Computed properties of CaAuAg (Imm2)

The starting structure is a calculated one from the Open Quantum Materials Database.

We optimised the atoms and lattice with plane-wave r2SCAN in our DFT code, keeping the symmetry. For comparison we relaxed it with the hybrid HSE06 (our DFT code), PBEsol (our DFT code) and the machine-learned potential PET-OMAD-S.

Computing times, on virtual CPUs of a shared AMD EPYC server
Method | k-points | One run
r2SCAN (our DFT code) | 9×9×9 | 2.6 min on 1 CPU
PBEsol (our DFT code) | 9×9×9 | 80 s on 1 CPU
LAK (VASP) | 9×9×9 | not given
OFR2 (VASP) | 9×9×9 | not given
HSE03 (our DFT code) | 7×7×7 | 62 s on 8 CPUs
HSE06 (our DFT code) | 7×7×7 | 77 s on 8 CPUs
PET-OMAD-S | n/a | under 1 s on 1 CPU
One run is the wall time to compute the 6-atom cell from scratch, at fixed geometry with those k-points, plus any analysis of its bands, orbitals and charges, which differs between methods.

HSE06 tends to make a metal's bands too wide and its moments too large, so a GGA is often nearer to measurement. The density of states is a broadened average over interpolated bands, and can be 20% or more from the value at the Fermi level itself.

The crystal is orthorhombic (Imm2). Its primitive cell in extended XYZ format, in Å:
6
Lattice="-2.3165 3.5776 4.0865 2.3165 -3.5776 4.0865 2.3165 3.5776 -4.0865" pbc="T T T"
Ca 0 0 0.027
Ca 2.316 0 3.391
Ag 0 1.434 5.097
Ag 2.316 2.144 1.01
Au 0 2.082 2.452
Au 2.316 1.496 -1.634

At 0 K, r2SCAN finds no imaginary vibration at the zone centre.

Formation energy (eV/atom): r2SCAN gives −0.549, HSE06 gives −0.485, PBEsol gives −0.500, PET-OMAD-S gives −0.489
Volume per atom (Å³): r2SCAN gives 22.58, HSE06 gives 23.26, PBEsol gives 21.91, PET-OMAD-S gives 21.85
Bulk modulus (GPa): HSE06 gives 58, PBEsol gives 70, PET-OMAD-S gives 66
Density of states at E_F (states/eV per atom): r2SCAN gives 0.33, HSE06 gives 0.31, PBEsol gives 0.34
Shear modulus (GPa): HSE06 gives 16, PBEsol gives 18, PET-OMAD-S gives 17
Debye temperature from elasticity (K): HSE06 gives 162, PBEsol gives 174, PET-OMAD-S gives 168
Highest phonon at Γ (cm⁻¹): r2SCAN gives 198, HSE06 gives 190, PBEsol gives 201, PET-OMAD-S gives 205

It has no band gap in r2SCAN. It has none in HSE03 or HSE06 either.